Relaxed structures: Na2SnZrSe4

In Na2SnZrSe4, a fraction x of the Se atoms was replaced by S. Every composition used one cell of 8 atoms with 4 of these sites, and the atoms and the lattice relaxed.

Na2SnZrSe4 (P2/m), relaxed in AM05 (VASP):
{"group": "P2/m", "cell": {"a": 7.195, "b": 3.982, "c": 7.217, "beta": 107.93}, "sites": [["Na", "1a", 0, 0, 0], ["Na", "1e", 0.5, 0.5, 0], ["Se", "2m", 0.2249, 0, 0.7177], ["Se", "2n", 0.2342, 0.5, 0.2753], ["Sn", "1g", 0.5, 0, 0.5], ["Zr", "1f", 0, 0.5, 0.5]]}

Na2SnZrSe4 (P2/m), relaxed in BEEF-vdW (VASP):
{"group": "P2/m", "cell": {"a": 7.267, "b": 4.075, "c": 7.32, "beta": 108.27}, "sites": [["Na", "1a", 0, 0, 0], ["Na", "1f", 0, 0.5, 0.5], ["Se", "2m", 0.278, 0, 0.7771], ["Se", "2n", 0.2704, 0.5, 0.2292], ["Sn", "1g", 0.5, 0, 0.5], ["Zr", "1e", 0.5, 0.5, 0]]}

Na2SnZrSe4 (P2/m), relaxed in LDA (SIESTA):
{"group": "P2/m", "cell": {"a": 7.049, "b": 3.943, "c": 7.142, "beta": 108.08}, "sites": [["Na", "1a", 0, 0, 0], ["Na", "1f", 0, 0.5, 0.5], ["Se", "2m", 0.276, 0, 0.7745], ["Se", "2n", 0.2678, 0.5, 0.2311], ["Sn", "1g", 0.5, 0, 0.5], ["Zr", "1e", 0.5, 0.5, 0]]}

Na2SnZrSe3S (Pm), relaxed in PBEsol (our DFT code):
{"group": "Pm", "cell": {"a": 7.076, "b": 3.923, "c": 7.118, "beta": 107.38}, "sites": [["Na", "1a", 0.0012, 0, 0.9908], ["Na", "1b", 0.01, 0.5, 0.5096], ["S", "1a", 0.2928, 0, 0.7851], ["Se", "1a", 0.719, 0, 0.2257], ["Se", "1b", 0.2625, 0.5, 0.2317], ["Se", "1b", 0.7268, 0.5, 0.7613], ["Sn", "1a", 0.4977, 0, 0.4997], ["Zr", "1b", 0.4901, 0.5, 0.9962]]}

Na2SnZrSe3S (Pm), relaxed in AM05 (VASP):
{"group": "Pm", "cell": {"a": 7.132, "b": 3.934, "c": 7.135, "beta": 107.3}, "sites": [["Na", "1a", 0.9917, 0, 0.0014], ["Na", "1b", 0.5081, 0.5, 0.0092], ["S", "1a", 0.786, 0, 0.295], ["Se", "1a", 0.2248, 0, 0.7165], ["Se", "1b", 0.2324, 0.5, 0.2652], ["Se", "1b", 0.7611, 0.5, 0.7248], ["Sn", "1a", 0.5001, 0, 0.4982], ["Zr", "1b", 0.9959, 0.5, 0.4898]]}

Na2SnZrSe3S (Pm), relaxed in HSE06 (our DFT code):
{"group": "Pm", "cell": {"a": 7.138, "b": 3.976, "c": 7.183, "beta": 107.26}, "sites": [["Na", "1a", 0.001, 0, 0.9915], ["Na", "1b", 0.0075, 0.5, 0.5058], ["S", "1a", 0.295, 0, 0.7913], ["Se", "1a", 0.7181, 0, 0.2232], ["Se", "1b", 0.2634, 0.5, 0.2289], ["Se", "1b", 0.7265, 0.5, 0.7626], ["Sn", "1a", 0.4993, 0, 0.5003], ["Zr", "1b", 0.4893, 0.5, 0.9965]]}

Na2SnZrSe2S2 (P2/m), relaxed in PBEsol (our DFT code):
{"group": "P2/m", "cell": {"a": 7.026, "b": 3.913, "c": 7.052, "beta": 109.15}, "sites": [["Na", "1a", 0, 0, 0], ["Na", "1f", 0, 0.5, 0.5], ["S", "2n", 0.2858, 0.5, 0.2298], ["Se", "2m", 0.2696, 0, 0.7677], ["Sn", "1g", 0.5, 0, 0.5], ["Zr", "1e", 0.5, 0.5, 0]]}

Na2SnZrSe2S2 (P2/m), relaxed in AM05 (VASP):
{"group": "P2/m", "cell": {"a": 7.068, "b": 3.924, "c": 7.087, "beta": 109.14}, "sites": [["Na", "1a", 0, 0, 0], ["Na", "1e", 0.5, 0.5, 0], ["S", "2n", 0.2298, 0.5, 0.2884], ["Se", "2m", 0.2317, 0, 0.7283], ["Sn", "1g", 0.5, 0, 0.5], ["Zr", "1f", 0, 0.5, 0.5]]}

Na2SnZrSe2S2 (P2/m), relaxed in BEEF-vdW (VASP):
{"group": "P2/m", "cell": {"a": 7.128, "b": 4.013, "c": 7.2, "beta": 109.63}, "sites": [["Na", "1a", 0, 0, 0], ["Na", "1f", 0, 0.5, 0.5], ["S", "2n", 0.2838, 0.5, 0.2228], ["Se", "2m", 0.267, 0, 0.7701], ["Sn", "1g", 0.5, 0, 0.5], ["Zr", "1e", 0.5, 0.5, 0]]}

Na2SnZrSe2S2 (P2/m), relaxed in HSE06 (our DFT code):
{"group": "P2/m", "cell": {"a": 7.105, "b": 3.971, "c": 7.128, "beta": 109.6}, "sites": [["Na", "1a", 0, 0, 0], ["Na", "1f", 0, 0.5, 0.5], ["S", "2n", 0.2877, 0.5, 0.2249], ["Se", "2m", 0.2697, 0, 0.77], ["Sn", "1g", 0.5, 0, 0.5], ["Zr", "1e", 0.5, 0.5, 0]]}

Na2SnZrSe2S2 (P2/m), relaxed in LDA (SIESTA):
{"group": "P2/m", "cell": {"a": 6.914, "b": 3.885, "c": 7.014, "beta": 109.23}, "sites": [["Na", "1a", 0, 0, 0], ["Na", "1f", 0, 0.5, 0.5], ["S", "2n", 0.281, 0.5, 0.2269], ["Se", "2m", 0.2656, 0, 0.7678], ["Sn", "1g", 0.5, 0, 0.5], ["Zr", "1e", 0.5, 0.5, 0]]}

Na2SnZrSeS3 (Pm), relaxed in PBEsol (our DFT code):
{"group": "Pm", "cell": {"a": 6.926, "b": 3.861, "c": 6.994, "beta": 108.77}, "sites": [["Na", "1a", 0.9998, 0, 0.9912], ["Na", "1b", 0.0131, 0.5, 0.5093], ["S", "1a", 0.281, 0, 0.7775], ["S", "1b", 0.2744, 0.5, 0.226], ["S", "1b", 0.7138, 0.5, 0.7656], ["Se", "1a", 0.7303, 0, 0.2337], ["Sn", "1a", 0.4967, 0, 0.5001], ["Zr", "1b", 0.4909, 0.5, 0.9966]]}

Na2SnZrSeS3 (Pm), relaxed in AM05 (VASP):
{"group": "Pm", "cell": {"a": 6.986, "b": 3.871, "c": 7.005, "beta": 108.75}, "sites": [["Na", "1a", 0.9999, 0, 0.9918], ["Na", "1b", 0.0136, 0.5, 0.5073], ["S", "1a", 0.2827, 0, 0.778], ["S", "1b", 0.2769, 0.5, 0.2265], ["S", "1b", 0.7113, 0.5, 0.7655], ["Se", "1a", 0.7277, 0, 0.2331], ["Sn", "1a", 0.4976, 0, 0.5012], ["Zr", "1b", 0.4902, 0.5, 0.9967]]}

Na2SnZrSeS3 (Pm), relaxed in HSE06 (our DFT code):
{"group": "Pm", "cell": {"a": 6.998, "b": 3.918, "c": 7.066, "beta": 109.11}, "sites": [["Na", "1a", 0.9993, 0, 0.9917], ["Na", "1b", 0.0141, 0.5, 0.5059], ["S", "1a", 0.2816, 0, 0.7821], ["S", "1b", 0.2753, 0.5, 0.2205], ["S", "1b", 0.712, 0.5, 0.7687], ["Se", "1a", 0.7297, 0, 0.2322], ["Sn", "1a", 0.499, 0, 0.5018], ["Zr", "1b", 0.489, 0.5, 0.997]]}

Na2SnZrS4 (P2/m), relaxed in AM05 (VASP):
{"group": "P2/m", "cell": {"a": 6.89, "b": 3.823, "c": 6.928, "beta": 108.18}, "sites": [["Na", "1a", 0, 0, 0], ["Na", "1f", 0, 0.5, 0.5], ["S", "2m", 0.2839, 0, 0.7764], ["S", "2n", 0.2775, 0.5, 0.2325], ["Sn", "1g", 0.5, 0, 0.5], ["Zr", "1e", 0.5, 0.5, 0]]}

Na2SnZrS4 (P2/m), relaxed in BEEF-vdW (VASP):
{"group": "P2/m", "cell": {"a": 6.92, "b": 3.905, "c": 7.038, "beta": 108.57}, "sites": [["Na", "1a", 0, 0, 0], ["Na", "1f", 0, 0.5, 0.5], ["S", "2m", 0.2798, 0, 0.7791], ["S", "2n", 0.273, 0.5, 0.2267], ["Sn", "1g", 0.5, 0, 0.5], ["Zr", "1e", 0.5, 0.5, 0]]}
